Computed properties of La8As4Sb3P (I4/mmm)

La8As4Sb3P was derived from La2AsSb (P4/mmm) by replacing 25% of the Sb by P in an ordered pattern.

r2SCAN: meta-GGA DFT (VASP), gave the structure
PBEsol: plane-wave DFT (VASP), relaxed for itself
PET-MAD-S 1.6: machine-learned potential, relaxed for itself

Computing times, on virtual CPUs of a shared AMD EPYC server
Method | k-points | One run
r2SCAN (VASP) | 5×5×5 | 20 min on 16 CPUs
PBEsol (VASP) | 5×5×5 | 4.1 min on 8 CPUs
HSE06 (VASP) | 3×3×3 | 23 min on 16 CPUs
PET-MAD-S 1.6 | n/a | under 1 s on 1 CPU
One run is the wall time to compute the 16-atom cell from scratch, at fixed geometry with those k-points, plus any analysis of its bands, orbitals and charges, which differs between methods.

The formation energy's elemental references include orthorhombic P.

The crystal is tetragonal (I4/mmm). Its primitive cell in fractional coordinates:
a, b, c = 8.941, 8.941, 8.943 Å; α, β, γ = 119.99°, 60.01°, 90°
As 0.25 0.75 0
As 0.25 0.25 0
As 0.75 0.75 0
As 0.75 0.25 0
P 0.75 0.25 0.5
Sb 0.75 0.75 0.5
Sb 0.25 0.25 0.5
Sb 0.25 0.75 0.5
La 0.9938 0.0062 0.0125
La 0 0.5 0
La 0.5 0 0
La 0.5062 0.4938 0.9875
La 0.9932 0.0068 0.5
La 0.9932 0.4932 0.5
La 0.5068 0.0068 0.5
La 0.5068 0.4932 0.5

At 0 K, PET-MAD-S 1.6 finds no imaginary vibration at the zone centre. Its r2SCAN energy of mixing from La2AsSb and La2AsP in the P4/mmm structure is +3 meV/atom.

Property | r2SCAN | PBEsol | PET-MAD-S 1.6
Formation energy (eV/atom) | −1.693 | −1.397 | −1.667
Volume per atom (Å³) | 31.60 | 30.18 | 31.15
Bulk modulus (GPa) | n/a | n/a | 56

It has no band gap in r2SCAN.